Relaxed structures: HfGeO4

One point defect at a time was put into HfGeO4: O vacancy; Ge-on-Hf antisite; O interstitial. The perfect cell has 24 atoms. Its lattice was held, and the atoms relaxed.

HfGeO4 (started in C2/c), relaxed in PBEsol (GPAW) (doubtful: it relaxed to a cell whose proportions differ from the given one's by over 8%):
{"group": "I4_1/a", "origin": 2, "cell": {"a": 4.867, "c": 10.478}, "sites": [["Ge", "4a", 0, 0.25, 0.125], ["Hf", "4b", 0, 0.25, 0.625], ["O", "16f", 0.1755, 0.0188, 0.7911]]}

A neutral O vacancy in HfGeO4 (C2/c), 24-atom cell, relaxed in r2SCAN (VASP):
23
Lattice="-2.4236 -2.4236 -5.2381 -2.4236 -2.4236 5.2381 -4.8472 4.8472 0" pbc="T T T"
O -3.723 -1.599 -4.396
O -5.97 1.579 -4.379
Ge -2.445 -0.015 -2.616
Ge -7.102 0.21 -2.453
O -3.232 -1.358 -1.76
O -5.681 -1.335 -0.853
O -4.094 1.268 -0.931
O -5.683 3.465 -0.868
O -3.987 -3.534 -0.829
Ge -4.879 -0.012 0.008
Hf -2.467 2.398 -0.005
Ge -4.848 4.824 -0.024
Hf -2.459 -2.358 0.08
O -6.227 0.832 0.771
O -3.576 -0.832 0.877
O -6.141 -1.578 1.735
O -3.547 1.558 1.712
O -3.546 -3.26 1.778
O -6.176 3.26 1.79
Hf -2.439 -0.002 2.609
Hf -7.168 0.078 2.577
O -5.655 1.112 3.426
O -4.016 -1.157 3.5

A neutral O vacancy in HfGeO4 (C2/c), 24-atom cell, relaxed in PBEsol (GPAW) (doubtful: it relaxed to a cell whose proportions differ from the given one's by over 8%):
23
Lattice="-2.4336 -2.4336 -5.2388 -2.4336 -2.4336 5.2388 -4.8672 4.8672 0" pbc="T T T"
O -3.738 -1.593 -4.376
O -5.998 1.581 -4.355
Ge -2.458 -0.011 -2.616
Ge -7.125 0.211 -2.444
O -3.249 -1.364 -1.743
O -4.102 1.267 -0.952
O -5.712 -1.335 -0.874
O -5.709 3.478 -0.882
O -3.991 -3.549 -0.849
Ge -4.895 -0.014 0.015
Hf -2.483 2.411 -0.008
Ge -4.87 4.847 -0.024
Hf -2.464 -2.367 0.077
O -6.261 0.838 0.776
O -3.591 -0.848 0.902
O -6.167 -1.573 1.714
O -3.573 1.554 1.693
O -3.565 -3.281 1.762
O -6.194 3.278 1.778
Hf -2.445 -0.002 2.608
Hf -7.207 0.077 2.578
O -5.681 1.116 3.444
O -4.018 -1.166 3.523

A neutral Ge-on-Hf antisite in HfGeO4 (C2/c), 24-atom cell, relaxed in r2SCAN (VASP):
24
Lattice="-2.4236 -2.4236 -5.2381 -2.4236 -2.4236 5.2381 -4.8472 4.8472 0" pbc="T T T"
O -3.707 -1.573 -4.403
O -5.987 1.573 -4.403
Hf -4.772 -2.373 -2.605
Hf -4.923 2.373 -2.605
O -3.325 -1.199 -1.844
O -6.37 1.199 -1.844
O -5.72 -1.293 -0.889
O -3.974 1.293 -0.889
O -3.884 -3.433 -0.76
O -5.811 3.433 -0.76
Ge -4.847 0 -0.043
Ge -2.424 -2.424 0.305
O -3.497 -0.905 0.8
O -6.197 0.905 0.8
O -6.105 -1.495 1.7
O -3.59 1.495 1.7
O -3.49 -3.234 1.809
O -6.204 3.234 1.809
Ge -4.839 -2.368 2.604
Ge -4.855 2.368 2.604
O -3.925 -1.128 3.496
O -5.769 1.128 3.496
Ge -2.424 -2.424 5.172
Hf -4.847 0 5.226

A neutral Ge-on-Hf antisite in HfGeO4 (C2/c), 24-atom cell, relaxed in PBEsol (GPAW) (doubtful: it relaxed to a cell whose proportions differ from the given one's by over 8%):
24
Lattice="-2.4336 -2.4336 -5.2388 -2.4336 -2.4336 5.2388 -4.8672 4.8672 0" pbc="T T T"
O -3.715 -1.57 -4.381
O -6.019 1.57 -4.381
Hf -4.795 -2.389 -2.61
Hf -4.94 2.389 -2.61
O -3.338 -1.21 -1.804
O -6.397 1.21 -1.804
O -5.754 -1.3 -0.909
O -3.981 1.3 -0.909
O -3.899 -3.445 -0.782
O -5.836 3.445 -0.782
Ge -4.867 0 -0.045
Ge -2.434 -2.434 0.265
O -3.514 -0.908 0.825
O -6.221 0.908 0.825
O -6.129 -1.497 1.685
O -3.605 1.497 1.685
O -3.504 -3.255 1.786
O -6.231 3.255 1.786
Ge -4.857 -2.383 2.603
Ge -4.877 2.383 2.603
O -3.927 -1.143 3.519
O -5.808 1.143 3.519
Ge -2.434 -2.434 5.163
Hf -4.867 0 5.231

A neutral O interstitial in HfGeO4 (C2/c), 24-atom cell, relaxed in r2SCAN (VASP):
25
Lattice="-2.4236 -2.4236 -5.2381 -2.4236 -2.4236 5.2381 -4.8472 4.8472 0" pbc="T T T"
O -3.523 -1.524 -4.342
O -5.952 1.539 -4.321
Ge -2.515 -0.418 -2.959
Ge -7.193 0.026 -2.643
O -3.249 -1.451 -1.77
O -6.343 1.278 -1.726
O -4.022 -3.503 -0.841
O -5.623 -1.261 -0.792
O -3.921 1.309 -0.805
O -5.633 3.428 -0.828
Hf -7.257 -2.332 0.044
Ge -4.731 -0.004 0.041
Hf -7.194 2.35 0.007
O -3.418 -0.881 0.841
O -6.014 0.811 0.955
O -8.235 1.432 1.688
O -6.084 3.267 1.741
O -6.133 -1.648 1.772
O -3.463 1.567 1.778
Hf -2.429 -0.089 2.639
Hf -7.113 -0.049 2.677
O -4.405 -0.402 3.238
O -3.878 -1.739 3.365
O -5.769 1.364 3.615
Ge -7.176 2.342 5.136

A neutral O interstitial in HfGeO4 (C2/c), 24-atom cell, relaxed in PBEsol (GPAW) (doubtful: it relaxed to a cell whose proportions differ from the given one's by over 8%):
25
Lattice="-2.4336 -2.4336 -5.2388 -2.4336 -2.4336 5.2388 -4.8672 4.8672 0" pbc="T T T"
O -3.538 -1.531 -4.329
O -5.978 1.532 -4.288
Ge -2.522 -0.423 -2.961
Ge -7.219 0.022 -2.646
O -3.27 -1.454 -1.749
O -6.358 1.277 -1.706
O -5.663 3.449 -0.853
O -4.038 -3.509 -0.846
O -5.657 -1.272 -0.819
O -3.931 1.31 -0.817
Hf -7.287 -2.348 0.04
Ge -4.756 -0.011 0.04
Hf -7.221 2.36 0.007
O -3.431 -0.894 0.852
O -6.032 0.825 0.977
O -6.153 -1.648 1.75
O -8.255 1.434 1.68
O -6.107 3.286 1.725
O -3.473 1.564 1.759
Hf -2.443 -0.089 2.638
Hf -7.135 -0.053 2.68
O -4.447 -0.399 3.221
O -3.904 -1.719 3.366
O -5.801 1.378 3.645
Ge -7.194 2.346 5.144
